Relaxed structures: Y2AuZn

In Y2AuZn, every Au atom was replaced by Ni, Cu or Pt. Each began in the structure of Y2AuZn, and the atoms and the lattice relaxed within its symmetry.

Y2AuZn (P4/mmm), relaxed in optB86b-vdW (VASP):
{"group": "P4/mmm", "cell": {"a": 3.575, "c": 6.997}, "sites": [["Au", "1c", 0.5, 0.5, 0], ["Y", "2g", 0, 0, 0.2522], ["Zn", "1d", 0.5, 0.5, 0.5]]}

Y2AuZn (P4/mmm), relaxed in rMS-RPBEl (VASP):
{"group": "P4/mmm", "cell": {"a": 3.608, "c": 7.088}, "sites": [["Au", "1c", 0.5, 0.5, 0], ["Y", "2g", 0, 0, 0.2488], ["Zn", "1d", 0.5, 0.5, 0.5]]}

Y2NiZn (P4/mmm), relaxed in optB86b-vdW (VASP):
{"group": "P4/mmm", "cell": {"a": 3.438, "c": 6.931}, "sites": [["Ni", "1c", 0.5, 0.5, 0], ["Y", "2g", 0, 0, 0.2355], ["Zn", "1d", 0.5, 0.5, 0.5]]}

Y2NiZn (P4/mmm), relaxed in HSE06 (our DFT code):
{"group": "P4/mmm", "cell": {"a": 3.432, "c": 7.18}, "sites": [["Ni", "1c", 0.5, 0.5, 0], ["Y", "2g", 0, 0, 0.2303], ["Zn", "1d", 0.5, 0.5, 0.5]]}

Y2CuZn (P4/mmm), relaxed in r2SCAN (our DFT code):
{"group": "P4/mmm", "cell": {"a": 3.494, "c": 7.113}, "sites": [["Cu", "1c", 0.5, 0.5, 0], ["Y", "2g", 0, 0, 0.2413], ["Zn", "1d", 0.5, 0.5, 0.5]]}

Y2CuZn (P4/mmm), relaxed in PBEsol (our DFT code):
{"group": "P4/mmm", "cell": {"a": 3.465, "c": 6.97}, "sites": [["Cu", "1c", 0.5, 0.5, 0], ["Y", "2g", 0, 0, 0.2426], ["Zn", "1d", 0.5, 0.5, 0.5]]}

Y2CuZn (P4/mmm), relaxed in optB86b-vdW (VASP):
{"group": "P4/mmm", "cell": {"a": 3.486, "c": 7.017}, "sites": [["Cu", "1c", 0.5, 0.5, 0], ["Y", "2g", 0, 0, 0.2429], ["Zn", "1d", 0.5, 0.5, 0.5]]}

Y2CuZn (P4/mmm), relaxed in rMS-RPBEl (VASP):
{"group": "P4/mmm", "cell": {"a": 3.516, "c": 7.14}, "sites": [["Cu", "1c", 0.5, 0.5, 0], ["Y", "2g", 0, 0, 0.2414], ["Zn", "1d", 0.5, 0.5, 0.5]]}

Y2CuZn (P4/mmm), relaxed in HSE06 (our DFT code):
{"group": "P4/mmm", "cell": {"a": 3.556, "c": 7.024}, "sites": [["Cu", "1c", 0.5, 0.5, 0], ["Y", "2g", 0, 0, 0.2442], ["Zn", "1d", 0.5, 0.5, 0.5]]}

Y2PtZn (P4/mmm), relaxed in r2SCAN (our DFT code):
{"group": "P4/mmm", "cell": {"a": 3.529, "c": 7.007}, "sites": [["Pt", "1c", 0.5, 0.5, 0], ["Y", "2g", 0, 0, 0.241], ["Zn", "1d", 0.5, 0.5, 0.5]]}

Y2PtZn (P4/mmm), relaxed in PBEsol (our DFT code):
{"group": "P4/mmm", "cell": {"a": 3.497, "c": 6.924}, "sites": [["Pt", "1c", 0.5, 0.5, 0], ["Y", "2g", 0, 0, 0.2414], ["Zn", "1d", 0.5, 0.5, 0.5]]}

Y2PtZn (P4/mmm), relaxed in optB86b-vdW (VASP):
{"group": "P4/mmm", "cell": {"a": 3.516, "c": 6.962}, "sites": [["Pt", "1c", 0.5, 0.5, 0], ["Y", "2g", 0, 0, 0.2416], ["Zn", "1d", 0.5, 0.5, 0.5]]}

Y2PtZn (P4/mmm), relaxed in rMS-RPBEl (VASP):
{"group": "P4/mmm", "cell": {"a": 3.54, "c": 7.039}, "sites": [["Pt", "1c", 0.5, 0.5, 0], ["Y", "2g", 0, 0, 0.2398], ["Zn", "1d", 0.5, 0.5, 0.5]]}

Y2PtZn (P4/mmm), relaxed in HSE06 (our DFT code):
{"group": "P4/mmm", "cell": {"a": 3.523, "c": 7.116}, "sites": [["Pt", "1c", 0.5, 0.5, 0], ["Y", "2g", 0, 0, 0.2373], ["Zn", "1d", 0.5, 0.5, 0.5]]}

Y2NiZn (P4/mmm), held on the lattice of Y2AuZn, relaxed in r2SCAN (our DFT code):
{"group": "P4/mmm", "cell": {"a": 3.595, "c": 7.041}, "sites": [["Ni", "1c", 0.5, 0.5, 0], ["Y", "2g", 0, 0, 0.2361], ["Zn", "1d", 0.5, 0.5, 0.5]]}

Y2NiZn (P4/mmm), held on the lattice of Y2AuZn, relaxed in PBEsol (our DFT code):
{"group": "P4/mmm", "cell": {"a": 3.556, "c": 6.956}, "sites": [["Ni", "1c", 0.5, 0.5, 0], ["Y", "2g", 0, 0, 0.2354], ["Zn", "1d", 0.5, 0.5, 0.5]]}

Y2NiZn (P4/mmm), held on the lattice of Y2AuZn, relaxed in optB86b-vdW (VASP):
{"group": "P4/mmm", "cell": {"a": 3.575, "c": 6.997}, "sites": [["Ni", "1c", 0.5, 0.5, 0], ["Y", "2g", 0, 0, 0.2356], ["Zn", "1d", 0.5, 0.5, 0.5]]}

Y2NiZn (P4/mmm), held on the lattice of Y2AuZn, relaxed in rMS-RPBEl (VASP):
{"group": "P4/mmm", "cell": {"a": 3.608, "c": 7.087}, "sites": [["Ni", "1c", 0.5, 0.5, 0], ["Y", "2g", 0, 0, 0.2356], ["Zn", "1d", 0.5, 0.5, 0.5]]}

Y2NiZn (P4/mmm), held on the lattice of Y2AuZn, relaxed in HSE06 (our DFT code):
{"group": "P4/mmm", "cell": {"a": 3.612, "c": 7.079}, "sites": [["Ni", "1c", 0.5, 0.5, 0], ["Y", "2g", 0, 0, 0.2327], ["Zn", "1d", 0.5, 0.5, 0.5]]}
